Relaxed structures: AuIrS2

In AuIrS2, every Au atom was replaced by Cu or Ag. Each began in the structure of AuIrS2, and the atoms and the lattice relaxed within its symmetry.

CuIrS2 (R-3m), relaxed in HSE06 (VASP):
{"group": "R-3m", "cell": {"a": 3.595, "c": 19.838}, "sites": [["Cu", "3a", 0, 0, 0], ["Ir", "3b", 0, 0, 0.5], ["S", "6c", 0, 0, 0.1088]]}

CuIrS2 (R-3m), relaxed in optB88-vdW (SIESTA):
{"group": "R-3m", "cell": {"a": 3.599, "c": 20.145}, "sites": [["Cu", "3a", 0, 0, 0], ["Ir", "3b", 0, 0, 0.5], ["S", "6c", 0, 0, 0.1079]]}

AgIrS2 (R-3m), relaxed in HSE06 (VASP) (doubtful: two programs disagree under PBEsol):
{"group": "R-3m", "cell": {"a": 3.586, "c": 21.204}, "sites": [["Ag", "3a", 0, 0, 0], ["Ir", "3b", 0, 0, 0.5], ["S", "6c", 0, 0, 0.1123]]}

AgIrS2 (R-3m), relaxed in PBEsol (VASP) (doubtful: two programs disagree under PBEsol):
{"group": "R-3m", "cell": {"a": 3.558, "c": 21.027}, "sites": [["Ag", "3a", 0, 0, 0], ["Ir", "3b", 0, 0, 0.5], ["S", "6c", 0, 0, 0.1118]]}

AgIrS2 (R-3m), held on the lattice of AuIrS2, relaxed in HSE06 (VASP):
{"group": "R-3m", "cell": {"a": 3.59, "c": 20.669}, "sites": [["Ag", "3a", 0, 0, 0], ["Ir", "3b", 0, 0, 0.5], ["S", "6c", 0, 0, 0.1124]]}

AgIrS2 (R-3m), held on the lattice of AuIrS2, relaxed in PBEsol (VASP):
{"group": "R-3m", "cell": {"a": 3.565, "c": 20.587}, "sites": [["Ag", "3a", 0, 0, 0], ["Ir", "3b", 0, 0, 0.5], ["S", "6c", 0, 0, 0.112]]}

AgIrS2 (R-3m), held on the lattice of AuIrS2, relaxed in r2SCAN (VASP):
{"group": "R-3m", "cell": {"a": 3.587, "c": 20.759}, "sites": [["Ag", "3a", 0, 0, 0], ["Ir", "3b", 0, 0, 0.5], ["S", "6c", 0, 0, 0.1118]]}

AgIrS2 (R-3m), held on the lattice of AuIrS2, relaxed in optB88-vdW (SIESTA):
{"group": "R-3m", "cell": {"a": 3.587, "c": 21.158}, "sites": [["Ag", "3a", 0, 0, 0], ["Ir", "3b", 0, 0, 0.5], ["S", "6c", 0, 0, 0.1116]]}
